Monoclinic Zn2InAl2GaO8 from first principles

Zn2InAl2GaO8 was modelled from Zn2InAl3O8 (Cm; itself made from InGaZnO4 by substitution) by replacing 33.3% of the Al by Ga in an ordered pattern.

Method
The geometry is from PBE (VASP, 520 eV cutoff) under symmetry constraints. Single-point runs followed with the hybrid HSE06@PBE (GPAW). Values from the machine-learned potential MACE-MPA-0+D3(BJ) follow a separate relaxation.

Computing times, on virtual CPUs of a shared server
Method | k-points | One run
PBE (VASP) | 8×5×8 | not given
r2SCAN (GPAW) | 8×5×8 | 29 min on 8 CPUs
HSE06@PBE (GPAW) | 5×3×5 | 20 min on 8 CPUs
MACE-MPA-0+D3(BJ) | n/a | under 1 s on 1 CPU
One run is the wall time to compute the 14-atom cell from scratch, at fixed geometry with those k-points, plus any analysis of its bands, orbitals and charges, which differs between methods.

Structure
data_Zn2InAl2GaO8
_symmetry_space_group_name_H-M 'Cm'
_symmetry_Int_Tables_number 8
_cell_length_a 17.356
_cell_length_b 3.214
_cell_length_c 5.606
_cell_angle_alpha 90
_cell_angle_beta 96.49
_cell_angle_gamma 90
loop_
_atom_site_label
_atom_site_fract_x
_atom_site_fract_y
_atom_site_fract_z
O1 0.4486 0 0.1809
O2 0.063 0 0.3796
O3 0.173 0 0.047
O4 0.2933 0 0.4288
O5 0.948 0 0.6252
O6 0.5649 0 0.8202
O7 0.6821 0 0.5697
O8 0.791 0 0.9348
Ga1 0.178 0 0.3938
Al1 0.6784 0 0.8887
Al2 0.5056 0 0.5029
Zn1 0.3335 0 0.1149
Zn2 0.833 0 0.6124
In1 0.0078 0 0.0012

Stability
At 0 K, MACE-MPA-0+D3(BJ) finds no imaginary vibration in a supercell of 28 atoms. Its PBE energy of mixing from Zn2InAl3O8 and Zn2InGa3O8 in the Cm structure is +13 meV/atom.

Properties
Property | PBE | HSE06@PBE | MACE-MPA-0+D3(BJ)
Band gap (eV) | 1.76 | 3.59 | n/a
Formation energy (eV/atom) | −2.044 | n/a | −2.253
Volume per atom (Å³) | 11.10 | n/a | 10.88
Bulk modulus (GPa) | n/a | n/a | 179

In PBE the gap is direct; the valence edge is mainly O p and Zn d.